Relaxed structures: Al6Ge5

In Al6Ge5, one Al atom in 24 was replaced by Cl, Ag or Bi. All runs used one cell of 44 atoms, in which the atoms and the lattice relaxed.

Cl substituting for Al in Al6Ge5 (R-3c), 1 in 24, relaxed in r2SCAN:
44
Lattice="-0.0675 -6.6215 -7.757 5.8101 -3.3705 7.8567 -5.6853 -3.3759 7.7629" pbc="T T T"
Ge -0.055 -6.657 -6.166
Ge 0.061 -7.049 -3.716
Cl -0.675 -4.989 -3.044
Al -1.937 -8.316 -2.867
Al 2.417 -7.469 -2.914
Al 1.782 -4.976 -0.984
Al 0.508 -8.974 -0.845
Al -2.32 -5.799 -0.813
Ge 0.013 -6.592 -0.246
Ge 1.931 -3.091 0.908
Ge -3.984 -6.753 0.965
Ge 2.067 -10.025 1.051
Al -3.409 -9.283 1.134
Al -0.595 -2.38 1.062
Al 4.034 -8.254 1.221
Ge 0.078 -6.653 2.208
Al -2.213 -7.422 2.823
Al 0.519 -4.266 2.826
Ge 3.757 -6.255 2.879
Ge -1.664 -10.007 2.962
Al 1.921 -8.153 2.959
Ge -1.982 -3.473 2.963
Ge -3.583 -6.778 4.829
Ge 1.81 -3.36 4.87
Ge 2.072 -9.796 4.95
Al -0.437 -9.078 5.013
Al 2.44 -5.887 5.007
Al -1.678 -5.067 4.951
Ge 0.136 -6.683 5.497
Al -3.84 -4.968 6.644
Al 0.561 -10.987 6.763
Al 3.548 -4.075 6.782
Ge -1.921 -10.172 6.88
Ge -1.902 -3.237 6.865
Ge 3.497 -6.625 7.261
Ge 0 -6.621 7.954
Al -1.873 -8.21 8.611
Al -0.32 -4.256 8.702
Al 1.91 -7.632 9.338
Al -2.195 -5.98 10.69
Al 1.942 -4.977 10.832
Al 0.508 -9.371 11.054
Ge 0.152 -6.746 11.302
Ge 0.18 -6.752 13.817

Cl substituting for Al in Al6Ge5 (R-3c), 1 in 24, relaxed in PBEsol:
44
Lattice="-0.0642 -6.5747 -7.7345 5.7941 -3.3691 7.8507 -5.6513 -3.3601 7.7494" pbc="T T T"
Ge -0.065 -6.635 -6.188
Ge 0.054 -7.009 -3.719
Cl -0.687 -4.92 -3.055
Al 2.405 -7.399 -2.899
Al -1.937 -8.245 -2.824
Al 1.76 -4.941 -0.968
Al 0.553 -8.918 -0.808
Al -2.349 -5.794 -0.793
Ge -0.006 -6.554 -0.256
Ge 1.935 -3.062 0.91
Ge -4.001 -6.751 1.01
Al -0.608 -2.409 1.012
Ge 2.094 -9.949 1.079
Al -3.376 -9.271 1.141
Al 4.068 -8.175 1.256
Ge 0.09 -6.608 2.205
Al -2.188 -7.382 2.831
Al 0.549 -4.233 2.845
Ge 3.718 -6.164 2.863
Ge -1.638 -9.971 2.956
Al 1.92 -8.1 2.975
Ge -1.954 -3.445 2.968
Ge -3.534 -6.751 4.844
Ge 2.06 -9.726 4.947
Al -1.643 -5.009 4.949
Ge 1.815 -3.344 4.891
Al -0.465 -9.043 5.021
Al 2.467 -5.856 5.001
Ge 0.156 -6.653 5.428
Al -3.808 -4.93 6.65
Al 0.584 -10.942 6.766
Al 3.562 -4.056 6.813
Ge -1.916 -10.135 6.897
Ge -1.861 -3.217 6.871
Ge 3.41 -6.625 7.265
Ge 0.088 -6.598 7.899
Al -1.808 -8.139 8.567
Al -0.282 -4.266 8.703
Al 1.931 -7.629 9.354
Al -2.177 -5.989 10.693
Al 1.94 -4.96 10.812
Al 0.504 -9.394 11.082
Ge 0.169 -6.758 11.265
Ge 0.201 -6.737 13.783

Cl substituting for Al in Al6Ge5 (R-3c), 1 in 24, relaxed in r2SCAN+rVV10:
44
Lattice="-0.0685 -6.5971 -7.7375 5.7951 -3.3631 7.842 -5.6692 -3.3689 7.7471" pbc="T T T"
Ge -0.057 -6.633 -6.149
Ge 0.058 -7.019 -3.703
Cl -0.684 -4.959 -3.034
Al -1.933 -8.287 -2.855
Al 2.408 -7.436 -2.902
Al 1.774 -4.96 -0.978
Al 0.51 -8.947 -0.835
Al -2.32 -5.787 -0.806
Ge 0.009 -6.572 -0.245
Ge 1.929 -3.077 0.907
Ge -3.981 -6.738 0.971
Ge 2.066 -9.994 1.055
Al -3.399 -9.26 1.135
Al -0.591 -2.375 1.054
Al 4.026 -8.224 1.228
Ge 0.079 -6.633 2.204
Al -2.207 -7.4 2.817
Al 0.522 -4.252 2.821
Ge 3.738 -6.226 2.872
Ge -1.658 -9.978 2.959
Al 1.914 -8.129 2.96
Ge -1.974 -3.463 2.954
Ge -3.57 -6.765 4.823
Ge 2.066 -9.765 4.944
Al -1.671 -5.05 4.939
Ge 1.803 -3.349 4.862
Al -0.44 -9.053 5.008
Al 2.437 -5.87 4.998
Ge 0.137 -6.664 5.481
Al -3.829 -4.957 6.63
Al 0.562 -10.955 6.754
Al 3.543 -4.059 6.768
Ge -1.917 -10.146 6.873
Ge -1.893 -3.231 6.853
Ge 3.487 -6.61 7.245
Ge 0.013 -6.606 7.934
Al -1.86 -8.183 8.589
Al -0.314 -4.25 8.687
Al 1.904 -7.617 9.328
Al -2.192 -5.967 10.673
Al 1.937 -4.967 10.811
Al 0.502 -9.358 11.043
Ge 0.149 -6.734 11.278
Ge 0.184 -6.737 13.786

Cl substituting for Al in Al6Ge5 (R-3c), 1 in 24, relaxed in HSE06:
44
Lattice="-0.0691 -6.6063 -7.7558 5.8013 -3.373 7.8654 -5.6787 -3.3812 7.7717" pbc="T T T"
Ge -0.054 -6.646 -6.162
Ge 0.051 -7.001 -3.698
Cl -0.717 -4.949 -3.006
Al -1.926 -8.308 -2.871
Al 2.41 -7.428 -2.918
Al 1.786 -4.969 -0.961
Al 0.52 -8.954 -0.815
Al -2.337 -5.808 -0.797
Ge 0.004 -6.573 -0.245
Ge 1.953 -3.065 0.909
Ge -4.006 -6.767 0.977
Ge 2.086 -10.031 1.07
Al -0.623 -2.376 1.053
Al -3.395 -9.298 1.152
Al 4.047 -8.23 1.243
Ge 0.082 -6.653 2.216
Al -2.209 -7.415 2.826
Al 0.536 -4.263 2.805
Ge 3.732 -6.213 2.866
Ge -1.635 -10.008 2.969
Al 1.918 -8.158 2.959
Ge -1.978 -3.496 2.965
Ge -3.571 -6.801 4.844
Ge 1.763 -3.339 4.872
Ge 2.074 -9.782 4.958
Al -0.449 -9.079 5.033
Al 2.424 -5.861 4.989
Al -1.676 -5.06 4.965
Ge 0.133 -6.681 5.473
Al -3.83 -4.968 6.652
Al 0.571 -10.993 6.766
Al 3.529 -4.051 6.771
Ge -1.928 -10.187 6.899
Ge -1.898 -3.224 6.877
Ge 3.433 -6.621 7.269
Ge 0.087 -6.61 7.94
Al -1.815 -8.189 8.593
Al -0.307 -4.267 8.704
Al 1.881 -7.67 9.426
Al -2.207 -5.993 10.721
Al 1.925 -4.992 10.853
Al 0.483 -9.419 11.101
Ge 0.136 -6.766 11.312
Ge 0.175 -6.77 13.832

Ag substituting for Al in Al6Ge5 (R-3c), 1 in 24, relaxed in r2SCAN:
44
Lattice="0.0241 -6.6374 -7.833 5.7486 -3.2617 7.7673 -5.7556 -3.2381 7.7826" pbc="T T T"
Ge 0.046 -6.584 -6.193
Ge 0.098 -6.738 -3.735
Al 2.403 -7.406 -3.062
Al -1.822 -8.199 -3.045
Ag -0.435 -4.362 -2.761
Al 0.503 -8.951 -1.006
Al -2.306 -5.744 -0.966
Al 1.824 -4.966 -0.971
Ge 0.002 -6.58 -0.361
Ge 1.993 -9.996 0.911
Ge -4.019 -6.56 0.924
Ge 1.975 -3.12 0.934
Al -3.407 -9.094 0.987
Al 3.945 -8.261 1.025
Al -0.504 -2.316 1.062
Ge 0.017 -6.546 2.15
Al -2.29 -7.291 2.748
Al 1.819 -8.155 2.779
Al 0.479 -4.194 2.818
Ge -1.709 -9.847 2.854
Ge 3.769 -6.475 2.907
Ge -2.011 -3.411 2.921
Ge 1.995 -9.715 4.791
Ge -3.635 -6.704 4.808
Ge 1.763 -3.283 4.827
Al -0.487 -8.9 4.895
Al 2.398 -5.839 4.946
Al -1.755 -4.949 4.947
Ge 0.07 -6.549 5.538
Al -3.957 -4.877 6.64
Al 0.497 -10.79 6.667
Al 3.429 -3.986 6.743
Ge -1.997 -9.981 6.765
Ge -2.011 -3.115 6.804
Ge 3.927 -6.483 6.903
Ge -0.054 -6.556 8.032
Al -1.876 -8.154 8.679
Al 2.256 -7.28 8.684
Al -0.497 -4.174 8.661
Al -2.286 -5.778 10.723
Al 1.78 -4.944 10.755
Al 0.477 -9.045 10.855
Ge -0.007 -6.607 11.352
Ge -0.024 -6.515 13.835

Ag substituting for Al in Al6Ge5 (R-3c), 1 in 24, relaxed in PBEsol:
44
Lattice="0.0278 -6.5976 -7.8107 5.7294 -3.2693 7.7654 -5.7228 -3.2334 7.7758" pbc="T T T"
Ge 0.052 -6.533 -6.174
Ge 0.088 -6.614 -3.703
Al -1.779 -8.146 -3.024
Al 2.37 -7.359 -3.034
Ag -0.422 -4.253 -2.785
Al 0.536 -8.933 -0.978
Al -2.271 -5.711 -0.992
Al 1.794 -4.948 -0.945
Ge -0.002 -6.581 -0.336
Ge 1.995 -9.993 0.937
Ge -3.979 -6.527 0.918
Ge 1.981 -3.097 0.933
Al -3.371 -9.073 0.995
Al 3.927 -8.238 1.034
Al -0.496 -2.299 1.08
Ge 0.037 -6.542 2.162
Al 1.807 -8.161 2.804
Al -2.273 -7.256 2.754
Al 0.502 -4.191 2.819
Ge -1.685 -9.817 2.87
Ge 3.748 -6.459 2.918
Ge -1.997 -3.403 2.931
Ge 1.982 -9.687 4.813
Ge -3.592 -6.716 4.822
Ge 1.752 -3.291 4.832
Al -0.51 -8.878 4.917
Al -1.729 -4.922 4.946
Al 2.398 -5.849 4.955
Ge 0.069 -6.539 5.542
Al -3.956 -4.875 6.633
Al 0.506 -10.763 6.69
Al 3.413 -3.97 6.744
Ge -1.995 -9.968 6.784
Ge -1.997 -3.104 6.797
Ge 3.96 -6.464 6.898
Ge -0.032 -6.561 8.03
Al -1.851 -8.142 8.703
Al 2.284 -7.258 8.681
Al -0.509 -4.193 8.659
Al -2.279 -5.788 10.727
Al 0.518 -9.038 10.822
Al 1.778 -4.939 10.76
Ge 0.004 -6.615 11.321
Ge -0.02 -6.512 13.813

Ag substituting for Al in Al6Ge5 (R-3c), 1 in 24, relaxed in r2SCAN+rVV10:
44
Lattice="0.0233 -6.6209 -7.8201 5.7321 -3.2482 7.7504 -5.7409 -3.2265 7.7663" pbc="T T T"
Ge 0.046 -6.567 -6.186
Ge 0.095 -6.711 -3.733
Al 2.394 -7.38 -3.059
Al -1.818 -8.173 -3.042
Ag -0.43 -4.347 -2.758
Al 0.5 -8.925 -1.009
Al -2.304 -5.727 -0.968
Al 1.817 -4.951 -0.965
Ge -0.002 -6.561 -0.364
Ge 1.985 -9.969 0.905
Ge -4.013 -6.539 0.919
Ge 1.971 -3.109 0.933
Al -3.397 -9.068 0.98
Al 3.931 -8.237 1.019
Al -0.503 -2.308 1.06
Ge 0.016 -6.524 2.142
Al -2.286 -7.265 2.737
Ge -1.704 -9.816 2.844
Al 1.809 -8.134 2.771
Al 0.478 -4.18 2.813
Ge 3.762 -6.465 2.905
Ge -2.007 -3.4 2.914
Ge 1.985 -9.684 4.779
Ge -3.62 -6.689 4.799
Ge 1.756 -3.27 4.816
Al -0.493 -8.87 4.882
Al 2.393 -5.82 4.933
Al -1.75 -4.931 4.936
Ge 0.071 -6.527 5.525
Al -3.949 -4.864 6.624
Al 0.492 -10.757 6.651
Ge -1.996 -9.95 6.749
Al 3.417 -3.969 6.728
Ge -2.009 -3.102 6.787
Ge 3.924 -6.46 6.882
Ge -0.055 -6.536 8.014
Al -0.5 -4.16 8.641
Al -1.868 -8.134 8.665
Al 2.253 -7.251 8.663
Al -2.283 -5.757 10.701
Al 1.771 -4.923 10.734
Al 0.479 -9.016 10.83
Ge -0.01 -6.586 11.326
Ge -0.027 -6.491 13.804

Ag substituting for Al in Al6Ge5 (R-3c), 1 in 24, relaxed in HSE06:
44
Lattice="0.0175 -6.6402 -7.816 5.7515 -3.2587 7.7516 -5.7707 -3.2498 7.7697" pbc="T T T"
Ge 0.037 -6.578 -6.186
Ge 0.109 -6.804 -3.722
Al -1.848 -8.214 -3.028
Al 2.431 -7.393 -3.048
Ag -0.446 -4.333 -2.78
Al 0.493 -8.966 -0.976
Al -2.328 -5.753 -0.944
Al 1.823 -4.97 -0.947
Ge -0.013 -6.584 -0.395
Ge 2.002 -10.031 0.923
Ge -4.064 -6.579 0.917
Ge 1.983 -3.09 0.924
Al -3.417 -9.125 1.004
Al 3.94 -8.257 1.04
Al -0.525 -2.311 1.086
Ge -0.001 -6.545 2.132
Al -2.301 -7.292 2.728
Al 1.8 -8.154 2.758
Al 0.484 -4.2 2.789
Ge -1.689 -9.864 2.856
Ge 3.747 -6.442 2.901
Ge -2.034 -3.446 2.931
Ge 2.003 -9.679 4.782
Ge -3.635 -6.758 4.799
Ge 1.711 -3.266 4.809
Al -0.511 -8.895 4.898
Al 2.392 -5.837 4.938
Al -1.769 -4.961 4.955
Ge 0.068 -6.548 5.514
Al 0.501 -10.796 6.634
Al -3.985 -4.891 6.612
Al 3.42 -3.968 6.718
Ge -2.014 -10.01 6.769
Ge -2.033 -3.108 6.8
Ge 3.943 -6.483 6.896
Ge -0.05 -6.579 8.016
Al -0.501 -4.198 8.647
Al -1.884 -8.152 8.665
Al 2.256 -7.275 8.674
Al -2.308 -5.799 10.711
Al 0.473 -9.059 10.824
Al 1.767 -4.944 10.759
Ge -0.02 -6.621 11.317
Ge -0.043 -6.511 13.814

Bi substituting for Al in Al6Ge5 (R-3c), 1 in 24, relaxed in r2SCAN:
44
Lattice="0.0468 -6.6215 -7.813 5.771 -3.3045 7.7732 -5.8724 -3.3078 7.8459" pbc="T T T"
Ge 0.021 -6.667 -6.233
Ge 0.096 -6.899 -3.784
Al -1.872 -8.219 -2.986
Al 2.426 -7.425 -3.048
Bi -0.407 -4.337 -2.823
Al 0.515 -8.967 -0.931
Al 1.906 -4.981 -0.942
Al -2.399 -5.844 -0.776
Ge 0.007 -6.573 -0.324
Ge 1.967 -3.12 0.925
Ge 2.009 -10.04 0.959
Ge -4.096 -6.683 0.994
Al -0.569 -2.412 1.012
Al -3.506 -9.227 1.108
Al 3.971 -8.298 1.078
Ge 0.042 -6.572 2.159
Al 1.824 -8.195 2.826
Al -2.248 -7.369 2.761
Al 0.44 -4.2 2.84
Ge -1.76 -9.952 2.93
Ge 3.739 -6.393 2.89
Ge -2.07 -3.439 2.945
Ge 1.994 -9.729 4.879
Ge -3.529 -6.749 4.85
Ge 1.747 -3.318 4.857
Al -0.553 -8.977 4.967
Al 2.304 -5.859 4.967
Al -1.731 -4.879 5.01
Ge -0.012 -6.605 5.567
Al 0.453 -10.897 6.697
Al -3.956 -4.908 6.715
Ge -2.064 -10.096 6.85
Al 3.449 -4.05 6.76
Ge -2.069 -3.094 6.876
Ge 3.6 -6.584 7.059
Ge -0.16 -6.601 8.046
Al -1.951 -8.179 8.708
Al -0.537 -4.221 8.702
Al 2.043 -7.389 8.871
Al 0.533 -9.022 10.848
Al -2.397 -5.908 10.8
Al 1.75 -4.967 10.815
Ge -0.061 -6.632 11.413
Ge -0.091 -6.67 13.899

Bi substituting for Al in Al6Ge5 (R-3c), 1 in 24, relaxed in PBEsol:
44
Lattice="0.0263 -6.5227 -7.7209 5.7582 -3.3088 7.7421 -5.8995 -3.3601 7.824" pbc="T T T"
Ge -0.024 -6.577 -6.166
Ge 0.026 -6.824 -3.703
Al 2.388 -7.276 -2.98
Al -1.932 -8.138 -2.878
Bi -0.495 -4.261 -2.659
Al 0.497 -8.896 -0.879
Al 1.893 -4.912 -0.901
Al -2.438 -5.873 -0.691
Ge 0 -6.508 -0.288
Ge 1.949 -3.057 0.945
Ge 2.008 -9.993 0.99
Al -0.617 -2.412 0.972
Al 3.946 -8.209 1.111
Ge -4.157 -6.728 1.06
Al -3.554 -9.271 1.198
Ge 0.051 -6.53 2.197
Al -2.244 -7.332 2.773
Al 0.429 -4.155 2.849
Al 1.818 -8.152 2.875
Ge 3.751 -6.326 2.919
Ge -2.095 -3.429 2.924
Ge -1.784 -9.92 2.982
Ge 1.748 -3.279 4.832
Ge 1.938 -9.643 4.929
Ge -3.513 -6.793 4.879
Al 2.254 -5.818 4.903
Al -0.631 -8.947 5.017
Al -1.754 -4.852 4.985
Ge -0.047 -6.577 5.512
Al 0.413 -10.884 6.708
Al -3.944 -4.947 6.703
Al 3.476 -4.013 6.699
Ge -2.111 -10.083 6.881
Ge -2.084 -3.093 6.878
Ge 3.434 -6.582 7.051
Ge -0.189 -6.602 7.994
Al -1.971 -8.171 8.722
Al -0.534 -4.235 8.679
Al 1.923 -7.471 8.968
Al -2.415 -5.955 10.77
Al 1.709 -4.954 10.774
Al 0.501 -9.112 10.916
Ge -0.061 -6.678 11.325
Ge -0.088 -6.749 13.821

Bi substituting for Al in Al6Ge5 (R-3c), 1 in 24, relaxed in r2SCAN+rVV10:
44
Lattice="0.045 -6.5978 -7.7926 5.7579 -3.2983 7.759 -5.8562 -3.302 7.8292" pbc="T T T"
Ge 0.017 -6.645 -6.221
Ge 0.095 -6.88 -3.778
Al -1.869 -8.19 -2.974
Al 2.42 -7.395 -3.037
Bi -0.412 -4.325 -2.803
Al 0.514 -8.939 -0.927
Al 1.902 -4.963 -0.937
Al -2.396 -5.832 -0.767
Ge 0.007 -6.551 -0.322
Ge 1.962 -3.107 0.925
Ge 2.007 -10.008 0.96
Ge -4.093 -6.669 0.997
Al -0.571 -2.409 1.005
Al -3.497 -9.207 1.111
Al 3.963 -8.269 1.083
Ge 0.046 -6.55 2.157
Al 1.821 -8.17 2.827
Al -2.24 -7.346 2.753
Al 0.44 -4.183 2.837
Ge -1.753 -9.924 2.927
Ge 3.735 -6.372 2.893
Ge -2.067 -3.43 2.937
Ge -3.512 -6.737 4.843
Ge 1.746 -3.308 4.848
Ge 1.99 -9.697 4.875
Al -0.555 -8.954 4.963
Al 2.3 -5.842 4.958
Al -1.722 -4.861 4.999
Ge -0.012 -6.587 5.554
Al 0.455 -10.871 6.686
Al -3.942 -4.9 6.699
Al 3.446 -4.039 6.747
Ge -2.058 -10.072 6.841
Ge -2.063 -3.083 6.863
Ge 3.581 -6.57 7.048
Ge -0.162 -6.585 8.026
Al -1.944 -8.162 8.697
Al -0.532 -4.211 8.684
Al 2.03 -7.376 8.864
Al 0.534 -9.008 10.838
Al -2.389 -5.897 10.778
Al 1.748 -4.952 10.793
Ge -0.055 -6.618 11.385
Ge -0.085 -6.662 13.867

Bi substituting for Al in Al6Ge5 (R-3c), 1 in 24, relaxed in HSE06:
44
Lattice="0.0785 -6.6343 -7.8378 5.735 -3.3008 7.7657 -5.876 -3.2901 7.8741" pbc="T T T"
Ge 0.069 -6.691 -6.274
Ge 0.13 -6.888 -3.813
Al 2.446 -7.424 -3.069
Al -1.832 -8.206 -2.995
Bi -0.392 -4.328 -2.885
Al 0.53 -8.976 -0.936
Al 1.925 -5.018 -0.936
Al -2.375 -5.831 -0.777
Ge 0.016 -6.583 -0.346
Ge 1.995 -3.132 0.921
Ge 2.016 -10.065 0.955
Ge -4.089 -6.654 0.985
Al -0.556 -2.417 0.994
Al -3.477 -9.212 1.108
Al 3.98 -8.313 1.077
Ge 0.035 -6.568 2.154
Al 1.792 -8.222 2.795
Al -2.258 -7.34 2.755
Al 0.452 -4.196 2.815
Ge -1.734 -9.937 2.938
Ge 3.695 -6.397 2.876
Ge -2.065 -3.425 2.954
Ge 1.994 -9.712 4.872
Ge -3.535 -6.787 4.875
Ge 1.697 -3.311 4.86
Al -0.558 -8.971 4.987
Al 2.277 -5.863 4.961
Al -1.761 -4.859 5.021
Ge -0.044 -6.594 5.573
Al 0.468 -10.911 6.689
Al -3.978 -4.913 6.733
Al 3.396 -4.035 6.764
Ge -2.057 -10.124 6.868
Ge -2.099 -3.068 6.891
Ge 3.601 -6.572 7.036
Ge -0.174 -6.577 8.069
Al -1.922 -8.2 8.718
Al -0.58 -4.205 8.726
Al 2.056 -7.333 8.843
Al 0.501 -8.986 10.818
Al -2.427 -5.883 10.84
Al 1.708 -4.952 10.844
Ge -0.097 -6.612 11.432
Ge -0.146 -6.662 13.93
